Relaxed structures: TaVSn2Se8

In TaVSn2Se8, every Sn atom was replaced by Ti, Zr or Pt. Each began in the structure of TaVSn2Se8, and the atoms and the lattice relaxed within its symmetry.

TaVSn2Se8 (P-1), spin-polarized, relaxed in r2SCAN+rVV10:
{"group": "P-1", "cell": {"a": 7.122, "b": 7.153, "c": 7.335, "alpha": 104.97, "beta": 104.8, "gamma": 115.91}, "sites": [["Se", "2i", 0.2192, 0.4675, 0.1744], ["Se", "2i", 0.22, 0.4684, 0.6704], ["Se", "2i", 0.3058, 0.0595, 0.3415], ["Se", "2i", 0.321, 0.0606, 0.8442], ["Sn", "1a", 0, 0, 0], ["Sn", "1b", 0, 0, 0.5], ["Ta", "1e", 0.5, 0.5, 0], ["V", "1h", 0.5, 0.5, 0.5]]}

TaVTi2Se8 (P-1), held on the lattice of TaVSn2Se8, spin-polarized, relaxed in r2SCAN+rVV10:
{"group": "P-1", "cell": {"a": 7.124, "b": 7.154, "c": 7.336, "alpha": 104.97, "beta": 104.8, "gamma": 115.93}, "sites": [["Se", "2i", 0.2109, 0.4512, 0.6662], ["Se", "2i", 0.2109, 0.4514, 0.1659], ["Se", "2i", 0.2808, 0.0461, 0.3314], ["Se", "2i", 0.2943, 0.0502, 0.8355], ["Ta", "1e", 0.5, 0.5, 0], ["Ti", "1a", 0, 0, 0], ["Ti", "1b", 0, 0, 0.5], ["V", "1h", 0.5, 0.5, 0.5]]}
